Relaxed structures: Mg2RhNiSb2

Films of Mg2RhNiSb2 with (010) faces were cut to different thicknesses. Each has the bulk's composition, and bare surfaces. Indices refer to the conventional cell of the ordered crystal (Ibam). On the tetragonal axes of the simpler crystal in which Ni and Rh aren't told apart, (010) is of the type {001}. The in-plane lattice was held at the bulk's, and all atoms relaxed.

Mg2RhNiSb2 (Ibam), relaxed in PBEsol:
{"group": "Ibam", "cell": {"a": 6.05, "b": 12.376, "c": 5.972}, "sites": [["Mg", "8j", 0.2443, 0.3597, 0.5], ["Ni", "4a", 0, 0, 0.25], ["Rh", "4b", 0, 0.5, 0.25], ["Sb", "8j", 0.235, 0.127, 0.5]]}

The (010) surface of Mg2RhNiSb2 (Ibam), 6.2 Å film, relaxed in r2SCAN:
12
Lattice="6.0051 0 0 0 6.09 0 0 0 16.4733" pbc="T T F"
Sb 0 1.612 6.541
Sb 3.003 4.478 6.541
Mg 3.003 1.535 6.683
Mg 0 4.555 6.683
Rh 1.501 0 8.237
Rh 4.504 0 8.237
Ni 1.501 3.045 8.237
Ni 4.504 3.045 8.237
Mg 0 1.535 9.79
Mg 3.003 4.555 9.79
Sb 3.003 1.612 9.932
Sb 0 4.478 9.932

The (010) surface of Mg2RhNiSb2 (Ibam), 6.2 Å film, relaxed in PBEsol:
12
Lattice="5.9718 0 0 0 6.0503 0 0 0 16.4733" pbc="T T F"
Mg 2.986 1.522 6.649
Sb 0 1.598 6.561
Mg 0 4.529 6.649
Sb 2.986 4.452 6.561
Rh 1.493 0 8.237
Rh 4.479 0 8.237
Ni 1.493 3.025 8.237
Ni 4.479 3.025 8.237
Mg 0 1.522 9.824
Mg 2.986 4.529 9.824
Sb 2.986 1.598 9.912
Sb 0 4.452 9.912

The (010) surface of Mg2RhNiSb2 (Ibam), 12.4 Å film, relaxed in r2SCAN:
24
Lattice="6.0051 0 0 0 6.09 0 0 0 22.6614" pbc="T T F"
Sb 0 1.624 6.573
Sb 3.003 4.466 6.573
Mg 3.003 1.547 6.651
Mg 0 4.543 6.651
Rh 1.501 0 8.202
Rh 4.504 0 8.202
Ni 1.501 3.045 8.277
Ni 4.504 3.045 8.277
Sb 3.003 1.605 9.835
Sb 0 4.485 9.835
Mg 0 1.485 9.925
Mg 3.003 4.605 9.925
Mg 3.003 1.56 12.736
Mg 0 4.53 12.736
Sb 0 1.44 12.827
Sb 3.003 4.65 12.827
Ni 1.501 0 14.385
Ni 4.504 0 14.385
Rh 1.501 3.045 14.459
Rh 4.504 3.045 14.459
Mg 0 1.498 16.011
Mg 3.003 4.592 16.011
Sb 3.003 1.421 16.088
Sb 0 4.669 16.088

The (010) surface of Mg2RhNiSb2 (Ibam), 12.4 Å film, relaxed in PBEsol:
24
Lattice="5.9718 0 0 0 6.0503 0 0 0 22.6614" pbc="T T F"
Mg 2.986 1.534 6.632
Sb 0 1.616 6.594
Sb 2.986 4.434 6.594
Mg 0 4.516 6.632
Rh 1.493 0 8.205
Rh 4.479 0 8.205
Ni 1.493 3.025 8.286
Ni 4.479 3.025 8.286
Sb 2.986 1.588 9.835
Sb 0 4.463 9.835
Mg 0 1.478 9.943
Mg 2.986 4.572 9.943
Mg 2.986 1.547 12.719
Mg 0 4.503 12.719
Sb 0 1.437 12.826
Sb 2.986 4.613 12.826
Ni 1.493 0 14.375
Ni 4.479 0 14.375
Rh 1.493 3.025 14.457
Rh 4.479 3.025 14.457
Mg 0 1.491 16.029
Mg 2.986 4.559 16.029
Sb 2.986 1.409 16.068
Sb 0 4.641 16.068

The (010) surface of Mg2RhNiSb2 (Ibam), 18.6 Å film, relaxed in r2SCAN:
36
Lattice="6.0051 0 0 0 6.09 0 0 0 28.8495" pbc="T T F"
Mg 3.003 1.548 6.645
Sb 0 1.626 6.565
Mg 0 4.542 6.645
Sb 3.003 4.464 6.565
Rh 1.501 0 8.197
Rh 4.504 0 8.197
Ni 1.501 3.045 8.274
Ni 4.504 3.045 8.274
Sb 3.003 1.605 9.827
Sb 0 4.485 9.827
Mg 0 1.482 9.926
Mg 3.003 4.608 9.926
Mg 3.003 1.553 12.706
Mg 0 4.537 12.706
Sb 0 1.429 12.85
Sb 3.003 4.661 12.85
Ni 1.501 0 14.425
Ni 4.504 0 14.425
Rh 1.501 3.045 14.425
Rh 4.504 3.045 14.425
Sb 3.003 1.429 15.999
Sb 0 4.661 15.999
Mg 0 1.553 16.144
Mg 3.003 4.537 16.144
Mg 3.003 1.482 18.924
Mg 0 4.608 18.924
Sb 0 1.605 19.022
Sb 3.003 4.485 19.022
Ni 1.501 3.045 20.576
Ni 4.504 3.045 20.576
Rh 1.501 0 20.652
Rh 4.504 0 20.652
Mg 0 1.548 22.204
Mg 3.003 4.542 22.204
Sb 3.003 1.626 22.284
Sb 0 4.464 22.284

The (010) surface of Mg2RhNiSb2 (Ibam), 18.6 Å film, relaxed in PBEsol:
36
Lattice="5.9718 0 0 0 6.0503 0 0 0 28.8495" pbc="T T F"
Mg 2.986 1.534 6.635
Sb 0 1.619 6.595
Sb 2.986 4.432 6.595
Mg 0 4.516 6.635
Rh 1.493 0 8.209
Rh 4.479 0 8.209
Ni 1.493 3.025 8.291
Ni 4.479 3.025 8.291
Sb 2.986 1.589 9.836
Sb 0 4.461 9.836
Mg 0 1.474 9.952
Mg 2.986 4.576 9.952
Mg 2.986 1.542 12.697
Mg 0 4.509 12.697
Sb 0 1.422 12.855
Sb 2.986 4.628 12.855
Ni 1.493 0 14.425
Ni 4.479 0 14.425
Rh 1.493 3.025 14.425
Rh 4.479 3.025 14.425
Sb 2.986 1.422 15.994
Sb 0 4.628 15.994
Mg 0 1.542 16.152
Mg 2.986 4.509 16.152
Mg 2.986 1.474 18.897
Mg 0 4.576 18.897
Sb 0 1.589 19.014
Sb 2.986 4.461 19.014
Rh 1.493 0 20.64
Rh 4.479 0 20.64
Ni 1.493 3.025 20.558
Ni 4.479 3.025 20.558
Mg 0 1.534 22.214
Mg 2.986 4.516 22.214
Sb 2.986 1.619 22.255
Sb 0 4.432 22.255
